Computed properties of BaPtBi (P213)

This crystal was derived from BaPtAs (P213) by replacing As by Bi.

Structure relaxed by PBEsol in the program GPAW. Relaxed separately: the machine-learned potential PET-OMat-S.

Computing times, on virtual CPUs of a shared server
Method | k-points | One run
PBEsol (GPAW) | 5×5×5 | 2.2 min on 4 CPUs
MS2 (VASP) | 5×5×5 | not given
PET-OMat-S | n/a | under 1 s on 1 CPU
One run is the wall time to compute the 12-atom cell from scratch, at fixed geometry with those k-points, plus any analysis of its bands, orbitals and charges, which differs between methods.

The crystal is cubic (P213). Its primitive cell in fractional coordinates:
a, b, c = 7.228, 7.228, 7.228 Å; α, β, γ = 90°, 90°, 90°
Bi 0.1874 0.3126 0.6874
Bi 0.6874 0.1874 0.3126
Bi 0.3126 0.6874 0.1874
Bi 0.8126 0.8126 0.8126
Ba 0.6707 0.3293 0.8293
Ba 0.3293 0.8293 0.6707
Ba 0.1707 0.1707 0.1707
Ba 0.8293 0.6707 0.3293
Pt 0.5687 0.9313 0.0687
Pt 0.0687 0.5687 0.9313
Pt 0.4313 0.4313 0.4313
Pt 0.9313 0.0687 0.5687

At 0 K, local-orbital PBE in the program CP2K finds no imaginary vibration at the zone centre.

Formation energy (eV/atom): PBEsol gives −0.680, PET-OMat-S gives −0.710
Volume per atom (Å³): PBEsol gives 31.47, PET-OMat-S gives 33.20
Bulk modulus (GPa): PET-OMat-S gives 47
Shear modulus (GPa): PET-OMat-S gives 10
Debye temperature from elasticity (K): PET-OMat-S gives 111
Highest TO phonon at Γ (cm⁻¹): PET-OMat-S gives 142

It has no band gap in PBEsol.